Relaxed structures: Al5As2Sb3

One point defect at a time was put into Al5As2Sb3: As vacancy; Sb interstitial. The perfect cell has 30 atoms. Its lattice was held, and the atoms relaxed.

A neutral As vacancy in Al5As2Sb3 (I-4m2), 30-atom cell, relaxed in PBEsol (VASP):
29
Lattice="4.2285 4.2285 0 4.2285 -8.4571 0 -2.1143 -2.1143 -14.9049" pbc="T T T"
Al 2.114 -6.343 -14.864
Al 2.134 -2.01 -14.771
Al 2.095 2.01 -14.771
Sb 2.186 -8.492 -13.288
Sb 2.043 -4.194 -13.288
Sb 2.114 0 -12.931
Al 4.229 -4.229 -11.809
Al 0.173 -4.046 -11.355
Al -0.173 -0.183 -11.355
As 4.19 -6.309 -10.394
As 4.267 -2.148 -10.394
Al 1.946 -2.276 -9.409
Al 2.283 2.276 -9.409
Al 2.114 -6.343 -8.976
Sb 2.114 0 -7.824
Sb 6.368 -4.296 -7.499
Sb 2.089 -4.161 -7.499
Al 0.078 0.02 -6.001
Al 4.15 -0.02 -6.001
Al 4.229 -4.229 -5.914
As 4.233 -6.351 -4.557
As 4.224 -2.106 -4.557
As 4.229 2.114 -4.586
Al 6.341 -6.343 -3.165
Al 2.116 -2.114 -3.165
Al 6.343 -2.114 -3.168
Sb 2.097 -4.225 -1.542
Sb 6.36 -4.232 -1.542
Sb 2.114 0 -1.507

A neutral Sb interstitial in Al5As2Sb3 (I-4m2), 30-atom cell, relaxed in PBEsol (VASP):
31
Lattice="4.2285 4.2285 0 4.2285 -8.4571 0 -2.1143 -2.1143 -14.9049" pbc="T T T"
Sb 0.997 -2.19 -13.848
Sb 2.23 -8.309 -13.36
Sb 2.314 0.172 -13.173
Sb 2.303 -4.505 -12.9
Al 4.325 -8.321 -11.691
Al 4.509 -4.149 -11.559
Al 0.108 -4.233 -11.487
As 4.312 -6.268 -10.269
As 0.017 -2.009 -10.345
As 4.232 -2.101 -10.197
Al 2.178 -6.243 -8.962
Al 2.068 -2.085 -8.964
Al 2.186 2.18 -8.942
Sb 2.093 -4.157 -7.383
Sb 6.374 -4.136 -7.416
Sb 2.12 0.039 -7.442
Al 4.259 -8.346 -5.86
Al 4.238 -4.093 -5.88
Al 4.189 -0.012 -5.864
As 4.189 2.15 -4.659
As 4.222 -6.198 -4.573
As 4.27 -2.049 -4.45
Al 6.357 -6.119 -3.315
Al 2.027 -2.11 -3.318
Al 6.427 -1.928 -3.104
Sb 1.83 0.134 -1.992
Sb 6.391 -4.123 -1.581
Sb 1.952 -4.029 -1.488
Al 3.998 -1.334 -1.182
Al 4.202 -4.035 -0.105
Al 4.297 -8.376 -0.004
